Relaxed structures: TaRu

In TaRu, every Ta atom was replaced by Al or Nb. Each began in the structure of TaRu, and the atoms and the lattice relaxed within its symmetry.

TaRu (Pm-3m), unstable to distortion according to a learned potential, relaxed in revPBE (Quantum ESPRESSO):
{"group": "Pm-3m", "cell": {"a": 3.186}, "sites": [["Ru", "1a", 0, 0, 0], ["Ta", "1b", 0.5, 0.5, 0.5]]}

NbRu (Pm-3m), unstable to distortion according to a learned potential, relaxed in revPBE (Quantum ESPRESSO):
{"group": "Pm-3m", "cell": {"a": 3.187}, "sites": [["Nb", "1b", 0.5, 0.5, 0.5], ["Ru", "1a", 0, 0, 0]]}
